VWO5 (Pmn21)

This crystal was derived from TiWO5 (Pmn21; itself made from Ta2O5 by substitution) by replacing Ti by V.

The geometry is from PBE (420 eV cutoff) under symmetry constraints. Values from the machine-learned potential MACE-MPA-0 follow a separate relaxation.

Computing times, on virtual CPUs of a shared Intel Xeon (Granite Rapids) server
Method | k-points | One run
PBE | 8×8×3 | 2.2 min on 6 CPUs
HSE03 | 5×4×2 | 5.2 min on 6 CPUs
MACE-MPA-0 | n/a | under 1 s on 1 CPU
One run is the wall time to compute the 14-atom cell from scratch, at fixed geometry with those k-points, plus any analysis of its bands, orbitals and charges, which differs between methods.

Spin-orbit coupling is left out of the properties listed below, though the crystal holds W. Bulk VWO5 was computed with parallel spins. At its relaxed geometry under PBE, the lower of two antiparallel starts ends within 15 meV per magnetic atom, so the true order is left open.

data_VWO5
_symmetry_space_group_name_H-M 'Pmn21'
_symmetry_Int_Tables_number 31
_cell_length_a 3.803
_cell_length_b 4.007
_cell_length_c 12.167
_cell_angle_alpha 90
_cell_angle_beta 90
_cell_angle_gamma 90
loop_
_atom_site_label
_atom_site_fract_x
_atom_site_fract_y
_atom_site_fract_z
O1 0 0.0035 0.3145
O2 0 0.01 0.6796
O3 0 0.479 0.1502
O4 0 0.5056 0.8505
O5 0 0.9844 0.003
V1 0 0.9069 0.8512
W1 0 0.9161 0.151

Property | Method and value
Band gap (eV) | PBE gives 0.04
Formation energy (eV/atom) | PBE gives −2.199
Spin moment per atom (μB) | PBE gives 0.14
Volume per atom (Å³) | PBE gives 13.25, MACE-MPA-0 gives 13.52
Bulk modulus (GPa) | MACE-MPA-0 gives 132

The PBE gap is so narrow that the bands may be crossed or inverted.

At 0 K, MACE-MPA-0 finds no imaginary vibration in a supercell of 56 atoms.